Relaxed structures: WVS4

Shear strain was applied to WVS4 between [0001] and [11-20]. The strain is the decrease of the right angle between them, in hundredths of a radian. Only the atoms relaxed in the strained cells.

WVS4 (P-6m2), +1.5% shear strain between [0001] and [11-20], spin-polarized, relaxed in PBE+D3(BJ) (GPAW):
{"group": "C2", "cell": {"a": 3.15, "b": 5.455, "c": 11.853, "beta": 90.86}, "sites": [["S", "4c", 0.0062, 0.3328, 0.1252], ["S", "4c", 0.0072, 0.0005, 0.6329], ["V", "2a", 0, 0.9995, 0], ["W", "2b", 0, 0.3338, 0.5]]}

WVS4 (P-6m2), +3% shear strain between [0001] and [11-20], spin-polarized, relaxed in PBE+D3(BJ) (GPAW):
{"group": "C2", "cell": {"a": 3.15, "b": 5.455, "c": 11.854, "beta": 91.72}, "sites": [["S", "4c", 0.0126, 0.3306, 0.1252], ["S", "4c", 0.0144, 0.0027, 0.6329], ["V", "2a", 0, 0.9973, 0], ["W", "2b", 0, 0.336, 0.5]]}

WVS4 (P-6m2), +4.5% shear strain between [0001] and [11-20], spin-polarized, relaxed in PBE+D3(BJ) (GPAW):
{"group": "C2", "cell": {"a": 3.15, "b": 5.455, "c": 11.856, "beta": 92.58}, "sites": [["S", "4c", 0.0191, 0.3274, 0.1252], ["S", "4c", 0.0217, 0.006, 0.6329], ["V", "2a", 0, 0.994, 0], ["W", "2b", 0, 0.3393, 0.5]]}
